Relaxed structures: ZnCrF6

A uniaxial stress strained ZnCrF6 along [0001]. Positive strain is tensile. The atoms and the rest of the lattice relaxed, so that the only stress is the imposed one.

ZnCrF6 (R-3), spin-polarized, relaxed in HSE06 (our DFT code):
{"group": "R-3", "cell": {"a": 5.174, "c": 13.319}, "sites": [["Cr", "3b", 0, 0, 0.5], ["F", "18f", 0.0215, 0.6055, 0.2457], ["Zn", "3a", 0, 0, 0]]}

ZnCrF6 (R-3), spin-polarized, relaxed in PBEsol (our DFT code):
{"group": "R-3", "cell": {"a": 5.024, "c": 13.298}, "sites": [["Cr", "3b", 0, 0, 0.5], ["F", "18f", 0.0196, 0.6288, 0.246], ["Zn", "3a", 0, 0, 0]]}

ZnCrF6 (R-3), spin-polarized, relaxed in GAM (VASP):
{"group": "R-3", "cell": {"a": 5.155, "c": 13.545}, "sites": [["Cr", "3b", 0, 0, 0.5], ["F", "18f", 0.0198, 0.6232, 0.2459], ["Zn", "3a", 0, 0, 0]]}

ZnCrF6 (R-3), spin-polarized, relaxed in LDA+U (SIESTA) (doubtful: it relaxed to a cell whose proportions differ from the given one's by over 8%):
{"group": "R-3", "cell": {"a": 4.725, "c": 13.207}, "sites": [["Cr", "3b", 0, 0, 0.5], ["F", "18f", 0.0031, 0.6857, 0.4206], ["Zn", "3a", 0, 0, 0]]}

ZnCrF6 (R-3), -2.4% uniaxial strain along [0001], spin-polarized, relaxed in HSE06 (our DFT code):
{"group": "R-3", "cell": {"a": 5.235, "c": 12.999}, "sites": [["Cr", "3b", 0, 0, 0.5], ["F", "18f", 0.0231, 0.4192, 0.2467], ["Zn", "3a", 0, 0, 0]]}

ZnCrF6 (R-3), -2.4% uniaxial strain along [0001], spin-polarized, relaxed in PBEsol (our DFT code):
{"group": "R-3", "cell": {"a": 5.089, "c": 12.979}, "sites": [["Cr", "3b", 0, 0, 0.5], ["F", "18f", 0.0212, 0.3944, 0.2469], ["Zn", "3a", 0, 0, 0]]}

ZnCrF6 (R-3), -2.4% uniaxial strain along [0001], spin-polarized, relaxed in r2SCAN (our DFT code):
{"group": "R-3", "cell": {"a": 5.048, "c": 13.01}, "sites": [["Cr", "3b", 0, 0, 0.5], ["F", "18f", 0.0215, 0.6327, 0.247], ["Zn", "3a", 0, 0, 0]]}

ZnCrF6 (R-3), -2.4% uniaxial strain along [0001], spin-polarized, relaxed in HISS (our DFT code):
{"group": "R-3", "cell": {"a": 5.234, "c": 12.948}, "sites": [["Cr", "3b", 0, 0, 0.5], ["F", "18f", 0.0226, 0.424, 0.2467], ["Zn", "3a", 0, 0, 0]]}

ZnCrF6 (R-3), -1.2% uniaxial strain along [0001], spin-polarized, relaxed in HSE06 (our DFT code):
{"group": "R-3", "cell": {"a": 5.204, "c": 13.159}, "sites": [["Cr", "3b", 0, 0, 0.5], ["F", "18f", 0.0223, 0.6047, 0.2462], ["Zn", "3a", 0, 0, 0]]}

ZnCrF6 (R-3), -1.2% uniaxial strain along [0001], spin-polarized, relaxed in PBEsol (our DFT code):
{"group": "R-3", "cell": {"a": 5.056, "c": 13.139}, "sites": [["Cr", "3b", 0, 0, 0.5], ["F", "18f", 0.0204, 0.3925, 0.2465], ["Zn", "3a", 0, 0, 0]]}

ZnCrF6 (R-3), -1.2% uniaxial strain along [0001], spin-polarized, relaxed in r2SCAN (our DFT code):
{"group": "R-3", "cell": {"a": 5.014, "c": 13.17}, "sites": [["Cr", "3b", 0, 0, 0.5], ["F", "18f", 0.0207, 0.6339, 0.2466], ["Zn", "3a", 0, 0, 0]]}

ZnCrF6 (R-3), -1.2% uniaxial strain along [0001], spin-polarized, relaxed in HISS (our DFT code):
{"group": "R-3", "cell": {"a": 5.203, "c": 13.107}, "sites": [["Cr", "3b", 0, 0, 0.5], ["F", "18f", 0.0218, 0.5994, 0.2462], ["Zn", "3a", 0, 0, 0]]}

ZnCrF6 (R-3), +1.2% uniaxial strain along [0001], spin-polarized, relaxed in HSE06 (our DFT code):
{"group": "R-3", "cell": {"a": 5.143, "c": 13.478}, "sites": [["Cr", "3b", 0, 0, 0.5], ["F", "18f", 0.0207, 0.6063, 0.2452], ["Zn", "3a", 0, 0, 0]]}

ZnCrF6 (R-3), +1.2% uniaxial strain along [0001], spin-polarized, relaxed in PBEsol (our DFT code):
{"group": "R-3", "cell": {"a": 4.994, "c": 13.458}, "sites": [["Cr", "3b", 0, 0, 0.5], ["F", "18f", 0.0188, 0.6296, 0.2455], ["Zn", "3a", 0, 0, 0]]}

ZnCrF6 (R-3), +1.2% uniaxial strain along [0001], spin-polarized, relaxed in r2SCAN (our DFT code):
{"group": "R-3", "cell": {"a": 4.952, "c": 13.49}, "sites": [["Cr", "3b", 0, 0, 0.5], ["F", "18f", 0.0192, 0.6357, 0.2457], ["Zn", "3a", 0, 0, 0]]}

ZnCrF6 (R-3), +1.2% uniaxial strain along [0001], spin-polarized, relaxed in HISS (our DFT code):
{"group": "R-3", "cell": {"a": 5.14, "c": 13.426}, "sites": [["Cr", "3b", 0, 0, 0.5], ["F", "18f", 0.0203, 0.6014, 0.2452], ["Zn", "3a", 0, 0, 0]]}

ZnCrF6 (R-3), +2.4% uniaxial strain along [0001], spin-polarized, relaxed in HSE06 (our DFT code):
{"group": "R-3", "cell": {"a": 5.113, "c": 13.638}, "sites": [["Cr", "3b", 0, 0, 0.5], ["F", "18f", 0.0199, 0.4128, 0.2447], ["Zn", "3a", 0, 0, 0]]}

ZnCrF6 (R-3), +2.4% uniaxial strain along [0001], spin-polarized, relaxed in PBEsol (our DFT code):
{"group": "R-3", "cell": {"a": 4.965, "c": 13.617}, "sites": [["Cr", "3b", 0, 0, 0.5], ["F", "18f", 0.018, 0.6301, 0.2451], ["Zn", "3a", 0, 0, 0]]}

ZnCrF6 (R-3), +2.4% uniaxial strain along [0001], spin-polarized, relaxed in r2SCAN (our DFT code):
{"group": "R-3", "cell": {"a": 4.923, "c": 13.649}, "sites": [["Cr", "3b", 0, 0, 0.5], ["F", "18f", 0.0185, 0.6362, 0.2453], ["Zn", "3a", 0, 0, 0]]}

ZnCrF6 (R-3), +2.4% uniaxial strain along [0001], spin-polarized, relaxed in GAM (VASP):
{"group": "R-3", "cell": {"a": 5.094, "c": 13.869}, "sites": [["Cr", "3b", 0, 0, 0.5], ["F", "18f", 0.0182, 0.6248, 0.245], ["Zn", "3a", 0, 0, 0]]}

ZnCrF6 (R-3), +2.4% uniaxial strain along [0001], spin-polarized, relaxed in HISS (our DFT code):
{"group": "R-3", "cell": {"a": 5.109, "c": 13.585}, "sites": [["Cr", "3b", 0, 0, 0.5], ["F", "18f", 0.0195, 0.6024, 0.2447], ["Zn", "3a", 0, 0, 0]]}

ZnCrF6 (R-3), +2.4% uniaxial strain along [0001], other dimensions held, spin-polarized, relaxed in HSE06 (our DFT code):
{"group": "R-3", "cell": {"a": 5.175, "c": 13.638}, "sites": [["Cr", "3b", 0, 0, 0.5], ["F", "18f", 0.0197, 0.5967, 0.2447], ["Zn", "3a", 0, 0, 0]]}

ZnCrF6 (R-3), +2.4% uniaxial strain along [0001], other dimensions held, spin-polarized, relaxed in PBEsol (our DFT code):
{"group": "R-3", "cell": {"a": 5.024, "c": 13.617}, "sites": [["Cr", "3b", 0, 0, 0.5], ["F", "18f", 0.0179, 0.3963, 0.2451], ["Zn", "3a", 0, 0, 0]]}

ZnCrF6 (R-3), +2.4% uniaxial strain along [0001], other dimensions held, spin-polarized, relaxed in r2SCAN (our DFT code):
{"group": "R-3", "cell": {"a": 4.982, "c": 13.649}, "sites": [["Cr", "3b", 0, 0, 0.5], ["F", "18f", 0.0182, 0.628, 0.2452], ["Zn", "3a", 0, 0, 0]]}

ZnCrF6 (R-3), +2.4% uniaxial strain along [0001], other dimensions held, spin-polarized, relaxed in HISS (our DFT code):
{"group": "R-3", "cell": {"a": 5.172, "c": 13.585}, "sites": [["Cr", "3b", 0, 0, 0.5], ["F", "18f", 0.0192, 0.4284, 0.2447], ["Zn", "3a", 0, 0, 0]]}
